Relaxed structures: BaPbO3

In BaPbO3, every Ba atom was replaced by Ca or Sr. Each began in the structure of BaPbO3, and the atoms and the lattice relaxed within its symmetry.

BaPbO3 (I4/mcm), relaxed in r2SCAN (VASP):
{"group": "I4/mcm", "cell": {"a": 6.022, "c": 8.726}, "sites": [["Ba", "4b", 0, 0.5, 0.25], ["O", "4a", 0, 0, 0.25], ["O", "8h", 0.2006, 0.2994, 0.5], ["Pb", "4c", 0, 0, 0]]}

BaPbO3 (I4/mcm), relaxed in LAK (VASP):
{"group": "I4/mcm", "cell": {"a": 6.085, "c": 8.824}, "sites": [["Ba", "4b", 0, 0.5, 0.25], ["O", "4a", 0, 0, 0.25], ["O", "8h", 0.1991, 0.3009, 0.5], ["Pb", "4c", 0, 0, 0]]}

CaPbO3 (I4/mcm), unstable to distortion according to a learned potential, relaxed in PBEsol (VASP):
{"group": "I4/mcm", "cell": {"a": 5.758, "c": 8.472}, "sites": [["Ca", "4b", 0, 0.5, 0.25], ["O", "4a", 0, 0, 0.25], ["O", "8h", 0.1612, 0.3388, 0.5], ["Pb", "4c", 0, 0, 0]]}

CaPbO3 (I4/mcm), unstable to distortion according to a learned potential, relaxed in LAK (VASP):
{"group": "I4/mcm", "cell": {"a": 5.817, "c": 8.549}, "sites": [["Ca", "4b", 0, 0.5, 0.25], ["O", "4a", 0, 0, 0.25], ["O", "8h", 0.1621, 0.3379, 0.5], ["Pb", "4c", 0, 0, 0]]}

SrPbO3 (I4/mcm), unstable to distortion according to a learned potential, relaxed in r2SCAN (VASP):
{"group": "I4/mcm", "cell": {"a": 5.864, "c": 8.642}, "sites": [["O", "4a", 0, 0, 0.25], ["O", "8h", 0.1772, 0.3228, 0.5], ["Pb", "4c", 0, 0, 0], ["Sr", "4b", 0, 0.5, 0.25]]}

SrPbO3 (I4/mcm), unstable to distortion according to a learned potential, relaxed in PBEsol (VASP):
{"group": "I4/mcm", "cell": {"a": 5.845, "c": 8.639}, "sites": [["O", "4a", 0, 0, 0.25], ["O", "8h", 0.1737, 0.3263, 0.5], ["Pb", "4c", 0, 0, 0], ["Sr", "4b", 0, 0.5, 0.25]]}

SrPbO3 (I4/mcm), unstable to distortion according to a learned potential, relaxed in LAK (VASP):
{"group": "I4/mcm", "cell": {"a": 5.914, "c": 8.728}, "sites": [["O", "4a", 0, 0, 0.25], ["O", "8h", 0.1753, 0.3247, 0.5], ["Pb", "4c", 0, 0, 0], ["Sr", "4b", 0, 0.5, 0.25]]}

SrPbO3 (I4/mcm), held on the lattice of BaPbO3, relaxed in r2SCAN (VASP):
{"group": "I4/mcm", "cell": {"a": 6.022, "c": 8.726}, "sites": [["O", "4a", 0, 0, 0.25], ["O", "8h", 0.1805, 0.3195, 0.5], ["Pb", "4c", 0, 0, 0], ["Sr", "4b", 0, 0.5, 0.25]]}

SrPbO3 (I4/mcm), held on the lattice of BaPbO3, relaxed in PBEsol (VASP):
{"group": "I4/mcm", "cell": {"a": 5.987, "c": 8.723}, "sites": [["O", "4a", 0, 0, 0.25], ["O", "8h", 0.1766, 0.3234, 0.5], ["Pb", "4c", 0, 0, 0], ["Sr", "4b", 0, 0.5, 0.25]]}

SrPbO3 (I4/mcm), held on the lattice of BaPbO3, relaxed in LAK (VASP):
{"group": "I4/mcm", "cell": {"a": 6.084, "c": 8.824}, "sites": [["O", "4a", 0, 0, 0.25], ["O", "8h", 0.1786, 0.3214, 0.5], ["Pb", "4c", 0, 0, 0], ["Sr", "4b", 0, 0.5, 0.25]]}
